Trigonal Hf2TiSiC4 from first principles

The starting structure is that of SiC (P6_3mc), with 1/2 of the Si replaced by Hf and 1/4 of the Si replaced by Ti in one ordered arrangement.

How was it computed?
We optimised the atoms and lattice with plane-wave HSE06 in our DFT code, keeping the symmetry. We then ran r2SCAN+D3(BJ)+SOC (our DFT code) on the result. For comparison we relaxed it with r2SCAN (our DFT code).

Computing times, on virtual CPUs of a shared AMD EPYC server
Method | k-points | One run
HSE06 (our DFT code) | 9×9×2 | 66 s on 2 CPUs
HSE06 (VASP) | 7×7×2 | not given
r2SCAN (our DFT code) | 9×9×2 | 30 s on 1 CPU
r2SCAN+D3(BJ)+SOC (our DFT code) | 9×9×2 | 67 s on 1 CPU
HISS (our DFT code) | 7×7×2 | 51 s on 2 CPUs
One run is the wall time to compute the 8-atom cell from scratch, at fixed geometry with those k-points, plus any analysis of its bands, orbitals and charges, which differs between methods. Semilocal runs correct the energies, forces and stresses of HSE06 (VASP) and HISS (our DFT code) for a coarse k-mesh, and a single run's time leaves them out.

The formation energy's elemental references include diamond-cubic C.

What does the calculation predict?
Band gap (eV): HSE06 gives 1.58, r2SCAN gives 1.09, r2SCAN+D3(BJ)+SOC gives 1.04
Formation energy (eV/atom): HSE06 gives −0.204, r2SCAN gives −0.304
Volume per atom (Å³): HSE06 gives 13.78, r2SCAN gives 13.81
Harmonic-mean electron mass (m_e): r2SCAN gives 0.531
Harmonic-mean hole mass (m_e): r2SCAN gives 3.03

In HSE06 the gap is indirect.

What is known of its stability?
At 0 K, PBEsol in our DFT code finds no imaginary vibration at the zone centre.

Where are the atoms?
The crystal is trigonal (P3m1). Its primitive cell in POSCAR format:
Hf2TiSiC4
1.0
3.4061 0 0
-1.703 2.9498 0
0 0 10.974
C Si Ti Hf
4 1 1 2
Direct
0 0 0.769
0.6667 0.3333 0.2273
0.3333 0.6667 0.5007
0.3333 0.6667 0.0015
0.3333 0.6667 0.175
0 0 0.9491
0.6667 0.3333 0.4291
0.3333 0.6667 0.7002

Hf has 4 C at 2.11 to 2.21 Å; Ti has 4 C at 1.98 to 2.05 Å; Si has 4 C at 1.90 to 2.05 Å.